Trigonal ScAl2BP4 from first principles

ScAl2BP4 was modelled from GaAl2BN4 (P3m1; itself made from AlN by substitution) by replacing Ga by Sc, then replacing N by P.

Method
Structure relaxed by PBE in the program VASP. Also run on that structure: r2SCAN (Quantum ESPRESSO). Relaxed separately: the machine-learned potential PET-MAD-S 1.6.

Computing times, on virtual CPUs of a shared server
Method | k-points | One run
PBE (VASP) | 8×8×2 | not given
r2SCAN (Quantum ESPRESSO) | 8×8×2 | 10 min on 2 CPUs
PET-MAD-S 1.6 | n/a | under 1 s on 1 CPU
One run is the wall time to compute the 8-atom cell from scratch, at fixed geometry with those k-points, plus any analysis of its bands, orbitals and charges, which differs between methods.

A machine-learned potential finds that this structure, once disturbed, distorts and gains at least 68 meV per atom. The formation energy's elemental references include orthorhombic P.

Properties
Property | Method and value
Band gap (eV) | PBE gives 0.82, r2SCAN gives 0.99
Formation energy (eV/atom) | PBE gives −0.388, PET-MAD-S 1.6 gives −0.479
Volume per atom (Å³) | PBE gives 19.70, PET-MAD-S 1.6 gives 19.60
Harmonic-mean electron mass (m_e) | PBE gives 0.249, r2SCAN gives 0.220

In PBE the gap is direct; the valence edge is mainly P p; the conduction edge is mainly B s, P s and Sc d.

Stability
At 0 K, PET-MAD-S 1.6 finds it unstable, with imaginary vibration at the zone centre (down to 27i cm⁻¹).

Structure
The crystal is trigonal (P3m1). Its primitive cell in JSON:
{"lattice_angstrom": [[3.7429, 0.0, 0.0], [-1.8714, 3.2414, 0.0], [0.0, 0.0, 12.992]], "species": ["B", "P", "P", "P", "P", "Al", "Al", "Sc"], "fractional": [[0.6667, 0.3333, 0.9971], [0.0, 0.0, 0.4449], [0.6667, 0.3333, 0.1488], [0.0, 0.0, 0.9495], [0.6667, 0.3333, 0.6973], [0.6667, 0.3333, 0.514], [0.0, 0.0, 0.7641], [0.0, 0.0, 0.2443]]}